Crystal record: RbSrCl3 (Pnma)

The starting structure is a calculated one from the Materials Cloud three-dimensional crystals database, as copied in the data set Massive Atomic Diversity.

Method
The geometry is from r2SCAN (our DFT code, 500 eV cutoff) under symmetry constraints. Values from the hybrid HSE06 (our DFT code), PBEsol (our DFT code) and the machine-learned potential PET-OMat-S follow a separate relaxation.

Computing times, on virtual CPUs of a shared AMD EPYC server
Method | k-points | One run
r2SCAN (our DFT code) | 3×2×3 | 38 s on 2 CPUs
r2SCAN (VASP) | 3×2×3 | not given
PBEsol (our DFT code) | 3×2×3 | 44 s on 1 CPU
r2SCAN+SOC (our DFT code) | 3×2×3 | 32 s on 4 CPUs
HSE06 (our DFT code) | 3×2×3 | 50 s on 4 CPUs
HISS (our DFT code) | 2×2×2 | 72 s on 2 CPUs
PET-OMat-S | n/a | under 1 s on 1 CPU
One run is the wall time to compute the 20-atom cell from scratch, at fixed geometry with those k-points, plus any analysis of its bands, orbitals and charges, which differs between methods. Semilocal runs correct the energies, forces and stresses of HISS (our DFT code) for a coarse k-mesh, and a single run's time leaves them out.

Structure
The crystal is orthorhombic, Pnma (No. 62), with a = 8.006 Å, b = 10.969 Å, c = 7.639 Å. Its sites are Cl 4c (0.036, 3/4, 0.106), 8d (0.298, 0.0555, 0.198); Rb 4c (0.067, 1/4, 0.477); Sr 4a (0, 0, 0). Rb has 8 Cl at 3.29 to 3.90 Å; Sr has 6 Cl at 2.87 to 2.89 Å.

Stability
At 0 K, PBEsol finds no imaginary vibration at the zone centre.

Properties
Property | r2SCAN | HSE06 | PBEsol | PET-OMat-S
Band gap (eV) | 6.06 | 6.63 | 5.31 | n/a
Formation energy (eV/atom) | −2.610 | −2.447 | −2.340 | −2.457
Volume per atom (Å³) | 33.54 | 34.07 | 32.54 | 34.66
Bulk modulus (GPa) | n/a | n/a | 21 | 19
Harmonic-mean electron mass (m_e) | 0.427 | n/a | 0.411 | n/a
Shear modulus (GPa) | n/a | n/a | 8 | 8
Debye temperature from elasticity (K) | n/a | n/a | 178 | 179
Highest TO phonon at Γ (cm⁻¹) | n/a | n/a | 232 | 224

In r2SCAN the gap is direct; the valence edge is mainly Cl p; the conduction edge is mainly Rb s and Cl s.